Relaxed structures: CrS2

The crystal structure of CrS2 was changed from octahedral (1T) to I-42d, pyrite or R-3m. The composition was held, and the atoms and the lattice relaxed within each structure's symmetry.

CrS2 (P-3m1), spin-polarized, unstable to distortion according to a learned potential, relaxed in LDA (SIESTA):
{"group": "P-3m1", "cell": {"a": 3.222, "c": 5.118}, "sites": [["Cr", "1a", 0, 0, 0], ["S", "2d", "1/3", "2/3", 0.2643]]}

CrS2 (I-42d), spin-polarized, relaxed in rev-vdW-DF2 (VASP):
{"group": "I-42d", "cell": {"a": 5.1, "c": 9.809}, "sites": [["Cr", "4a", 0, 0, 0], ["S", "8d", 0.2471, 0.25, 0.125]]}

CrS2 (I-42d), spin-polarized, relaxed in LDA (SIESTA):
{"group": "I-42d", "cell": {"a": 4.867, "c": 9.476}, "sites": [["Cr", "4a", 0, 0, 0], ["S", "8d", 0.2332, 0.25, 0.625]]}

CrS2 (Pa-3), spin-polarized, relaxed in rev-vdW-DF2 (VASP):
{"group": "Pa-3", "cell": {"a": 5.689}, "sites": [["Cr", "4a", 0, 0, 0], ["S", "8c", 0.1271, 0.6271, 0.8729]]}

CrS2 (Pa-3), spin-polarized, relaxed in LDA (SIESTA):
{"group": "Pa-3", "cell": {"a": 5.575}, "sites": [["Cr", "4a", 0, 0, 0], ["S", "8c", 0.125, 0.625, 0.875]]}

CrS2 (Fd-3m), spin-polarized, unstable to distortion according to a learned potential, relaxed in rev-vdW-DF2 (VASP):
{"group": "Fd-3m", "origin": 2, "cell": {"a": 9.39}, "sites": [["Cr", "16c", 0, 0, 0], ["S", "32e", 0.0009, 0.0009, 0.2491]]}

CrS2 (Fd-3m), spin-polarized, unstable to distortion according to a learned potential, relaxed in LDA (SIESTA):
{"group": "Fd-3m", "origin": 2, "cell": {"a": 9.127}, "sites": [["Cr", "16c", 0, 0, 0], ["S", "32e", 0.0018, 0.0018, 0.7482]]}
